Crystal record: Cs3Mn8O17 (C2/m)

The starting structure is that of K3Ti8O17 (Cm), with Ti replaced by Mn, and K replaced by Cs.

VASP relaxed the atoms and the lattice in PBE+U, with PBE PAW potentials (O, Mn_pv, Cs_sv), a 520 eV cutoff, Gaussian smearing of 0.05 eV, U = 3.9 eV on Mn d and 6×6×2 k-points along the computed cell's own vectors. r2SCAN was run once at that geometry, with no U, from the same starting spins. The spins are collinear and spin–orbit coupling is left out, so no moment has an orbital part. An atom's moment is the part within a sphere round it, so the atoms' moments needn't add up to the cell's. In a test, such moments on V to Ni lay typically 0.2 to 0.4 μB from measured ordered moments. In a test, a search of spin orders like the one below ended with antiparallel spins for three in four known antiferromagnets, and with parallel ones for seven in eight ferromagnets.

Computing times, on virtual CPUs of a shared Intel Xeon server
Method | k-points | Work | Runs | Total CPU time
PBE+U (VASP) | 6×6×2 | 1 cell of 28 atoms, relaxed | 7 | 12 h
r2SCAN (VASP) | 6×6×2 | 1 cell of 28 atoms, fixed geometry | 1 | 4.3 h
A total includes any relaxation, mostly from another method's geometry, and further runs for band edges, spin states, other properties or references, whose cells and meshes can differ.

In a metal, r2SCAN tends to overstate moments. The PBE+U formation energy is against the pure elements, each relaxed by the same method but with no U on Mn. It includes the fitted corrections of Wang et al. (2021) that the Materials Project uses: −0.687 eV for each O and −1.668 eV for each Mn. In a test on known compounds, such values lay typically 0.05 eV per atom from measured enthalpies, and over 0.18 in one case of ten. It doesn't show whether the crystal is stable against other compounds.

Net spin moment of the 28-atom cell: PBE+U gives 25.00 μB, r2SCAN gives 25.00 μB
Formation energy: PBE+U gives −1.795 eV/atom
Volume: PBE+U gives 13.62 Å³ per atom

In PBE+U the state given has parallel spins, and no gap or one of under 0.1 eV. Its spins started with sizes of 5 μB on Mn. The crystal was first relaxed from a start with parallel spins, and two other patterns of signs were then tried at that geometry. The first state is the one given. The nearest other had antiparallel spins that cancel, and lay 51 meV per atom of Mn above it. An order that wasn't tried may lie lower. The relaxation kept the symmetry of the atoms and their starting spins. Any distortions of under 0.02 Å were then averaged out. The crystal started in the space group Cm and ended in C2/m.

The crystal is monoclinic, C2/m (No. 12), with a = 16.262 Å, b = 4.020 Å, c = 11.765 Å, β = 97.3°. These and the sites are of the conventional cell, and the computed one has 28 atoms.

Element | Site | Position | Spin moment in PBE+U (μB) | Spin moment in r2SCAN (μB)
O | 4i | 0.8316, 0, 0.0715 | −0.22 | 0.06
O | 4i | 0.2728, 0, 0.4342 | −0.13 | −0.05
O | 4i | 0.6466, 0, 0.0784 | −0.26 | −0.09
O | 4i | 0.3079, 0, 0.6850 | −0.18 | −0.08
O | 4i | 0.1180, 0, 0.4522 | −0.08 | 0.04
O | 2a | 0, 0, 0 | −0.19 | 0.04
O | 4i | 0.1543, 0, 0.6994 | −0.12 | 0.03
O | 4i | 0.2289, 0, 0.1780 | −0.22 | −0.13
O | 4i | 0.0776, 0, 0.2146 | −0.16 | 0.01
Mn | 4i | 0.1694, 0, 0.3188 | 3.38 | 3.06
Mn | 4i | 0.7543, 0, 0.1724 | 3.50 | 3.07
Mn | 4i | 0.1180, 0, 0.0687 | 3.60 | 3.20
Mn | 4i | 0.2063, 0, 0.5707 | 3.37 | 3.07
Cs | 4i | 0.4482, 0, 0.1822 | −0.01 | 0.00
Cs | 2d | 0, 1/2, 1/2 | 0.00 | 0.00